Relaxed structures: SrMg2PtSn

In SrMg2PtSn, a fraction x of the Sn atoms was replaced by Pb. Every composition used one cell of 10 atoms with 2 of these sites, and the atoms and the lattice relaxed.

SrMg2PtSn (Fmm2), relaxed in r2SCAN (our DFT code):
{"group": "Fmm2", "cell": {"a": 6.486, "b": 6.488, "c": 11.761}, "sites": [["Mg", "8b", 0.25, 0.25, 0.263], ["Pt", "4a", 0, 0, 0.3825], ["Sn", "4a", 0, 0, 0.6068], ["Sr", "4a", 0, 0, 0.0044]]}

SrMg2PtSn (Fmm2), relaxed in PBEsol (our DFT code):
{"group": "Fmm2", "cell": {"a": 6.338, "b": 6.343, "c": 12.045}, "sites": [["Mg", "8b", 0.25, 0.25, 0.2359], ["Pt", "4a", 0, 0, 0.6132], ["Sn", "4a", 0, 0, 0.3943], ["Sr", "4a", 0, 0, 0.001]]}

SrMg2PtSn (Fmm2), relaxed in N12 (VASP):
{"group": "Fmm2", "cell": {"a": 6.27, "b": 6.278, "c": 12.209}, "sites": [["Mg", "8b", 0.25, 0.25, 0.2368], ["Pt", "4a", 0, 0, 0.6106], ["Sn", "4a", 0, 0, 0.3936], ["Sr", "4a", 0, 0, 0.0024]]}

SrMg2PtSn (Fmm2), relaxed in r2SCAN+SOC (our DFT code):
{"group": "Fmm2", "cell": {"a": 6.475, "b": 6.477, "c": 11.772}, "sites": [["Mg", "8b", 0.25, 0.25, 0.2367], ["Pt", "4a", 0, 0, 0.6171], ["Sn", "4a", 0, 0, 0.3936], ["Sr", "4a", 0, 0, 0.9961]]}

SrMg2PtSn (Fmm2), relaxed in HSE03 (our DFT code):
{"group": "Fmm2", "cell": {"a": 6.536, "b": 6.54, "c": 11.681}, "sites": [["Mg", "8b", 0.25, 0.25, 0.2627], ["Pt", "4a", 0, 0, 0.3812], ["Sn", "4a", 0, 0, 0.6064], ["Sr", "4a", 0, 0, 0.0066]]}

SrMg2PtSn (Fmm2), relaxed in HSE06 (our DFT code):
{"group": "Fmm2", "cell": {"a": 6.542, "b": 6.547, "c": 11.641}, "sites": [["Mg", "8b", 0.25, 0.25, 0.2624], ["Pt", "4a", 0, 0, 0.3809], ["Sn", "4a", 0, 0, 0.6065], ["Sr", "4a", 0, 0, 0.0074]]}

Sr2Mg4Pt2SnPb (Amm2), relaxed in PBEsol (our DFT code):
{"group": "Amm2", "cell": {"a": 6.313, "b": 6.304, "c": 12.303}, "sites": [["Mg", "8f", 0.247, 0.2485, 0.2342], ["Pb", "2b", 0.5, 0, 0.8928], ["Pt", "2a", 0, 0, 0.6112], ["Pt", "2b", 0.5, 0, 0.1155], ["Sn", "2a", 0, 0, 0.3952], ["Sr", "2a", 0, 0, 0.0034], ["Sr", "2b", 0.5, 0, 0.5056]]}

Sr2Mg4Pt2SnPb (Amm2), relaxed in N12 (VASP):
{"group": "Amm2", "cell": {"a": 6.29, "b": 6.271, "c": 12.402}, "sites": [["Mg", "8f", 0.2458, 0.2477, 0.2348], ["Pb", "2b", 0.5, 0, 0.8919], ["Pt", "2a", 0, 0, 0.6096], ["Pt", "2b", 0.5, 0, 0.1144], ["Sn", "2a", 0, 0, 0.3948], ["Sr", "2a", 0, 0, 0.0038], ["Sr", "2b", 0.5, 0, 0.507]]}

Sr2Mg4Pt2SnPb (Amm2), relaxed in r2SCAN+SOC (our DFT code):
{"group": "Amm2", "cell": {"a": 6.417, "b": 6.41, "c": 12.098}, "sites": [["Mg", "8f", 0.247, 0.2481, 0.2351], ["Pb", "2b", 0.5, 0, 0.8921], ["Pt", "2a", 0, 0, 0.6146], ["Pt", "2b", 0.5, 0, 0.1188], ["Sn", "2a", 0, 0, 0.3948], ["Sr", "2a", 0, 0, 0.9988], ["Sr", "2b", 0.5, 0, 0.5011]]}

Sr2Mg4Pt2SnPb (Amm2), relaxed in HSE03 (our DFT code):
{"group": "Amm2", "cell": {"a": 6.545, "b": 6.543, "c": 11.807}, "sites": [["Mg", "8f", 0.2466, 0.2473, 0.2359], ["Pb", "2b", 0.5, 0, 0.8915], ["Pt", "2a", 0, 0, 0.6186], ["Pt", "2b", 0.5, 0, 0.1217], ["Sn", "2a", 0, 0, 0.3955], ["Sr", "2a", 0, 0, 0.993], ["Sr", "2b", 0.5, 0, 0.4966]]}

Sr2Mg4Pt2SnPb (Amm2), relaxed in HSE06 (our DFT code):
{"group": "Amm2", "cell": {"a": 6.561, "b": 6.563, "c": 11.727}, "sites": [["Mg", "8f", 0.2467, 0.2471, 0.7637], ["Pb", "2b", 0.5, 0, 0.1089], ["Pt", "2a", 0, 0, 0.3803], ["Pt", "2b", 0.5, 0, 0.8778], ["Sn", "2a", 0, 0, 0.6044], ["Sr", "2a", 0, 0, 0.0084], ["Sr", "2b", 0.5, 0, 0.5048]]}

Sr2Mg4Pt2SnPb (Amm2), relaxed in optB88-vdW (CP2K):
{"group": "Amm2", "cell": {"a": 6.366, "b": 6.358, "c": 12.582}, "sites": [["Mg", "8f", 0.2445, 0.2492, 0.2328], ["Pb", "2b", 0.5, 0, 0.8916], ["Pt", "2a", 0, 0, 0.6124], ["Pt", "2b", 0.5, 0, 0.1182], ["Sn", "2a", 0, 0, 0.3934], ["Sr", "2a", 0, 0, 0.0053], ["Sr", "2b", 0.5, 0, 0.5084]]}

SrMg2PtPb (Fmm2), relaxed in r2SCAN (our DFT code):
{"group": "Fmm2", "cell": {"a": 6.365, "b": 6.368, "c": 12.452}, "sites": [["Mg", "8b", 0.25, 0.25, 0.2334], ["Pb", "4a", 0, 0, 0.3928], ["Pt", "4a", 0, 0, 0.6162], ["Sr", "4a", 0, 0, 0.0045]]}

SrMg2PtPb (Fmm2), relaxed in PBEsol (our DFT code):
{"group": "Fmm2", "cell": {"a": 6.279, "b": 6.289, "c": 12.553}, "sites": [["Mg", "8b", 0.25, 0.25, 0.2324], ["Pb", "4a", 0, 0, 0.3939], ["Pt", "4a", 0, 0, 0.6139], ["Sr", "4a", 0, 0, 0.0076]]}

SrMg2PtPb (Fmm2), relaxed in N12 (VASP):
{"group": "Fmm2", "cell": {"a": 6.228, "b": 6.235, "c": 12.819}, "sites": [["Mg", "8b", 0.25, 0.25, 0.2321], ["Pb", "4a", 0, 0, 0.3933], ["Pt", "4a", 0, 0, 0.612], ["Sr", "4a", 0, 0, 0.0108]]}

SrMg2PtPb (Fmm2), relaxed in r2SCAN+SOC (our DFT code):
{"group": "Fmm2", "cell": {"a": 6.339, "b": 6.348, "c": 12.463}, "sites": [["Mg", "8b", 0.25, 0.25, 0.2333], ["Pb", "4a", 0, 0, 0.3932], ["Pt", "4a", 0, 0, 0.6163], ["Sr", "4a", 0, 0, 0.0042]]}

SrMg2PtPb (Fmm2), relaxed in HSE03 (our DFT code):
{"group": "Fmm2", "cell": {"a": 6.399, "b": 6.403, "c": 12.444}, "sites": [["Mg", "8b", 0.25, 0.25, 0.2333], ["Pb", "4a", 0, 0, 0.3936], ["Pt", "4a", 0, 0, 0.6162], ["Sr", "4a", 0, 0, 0.004]]}
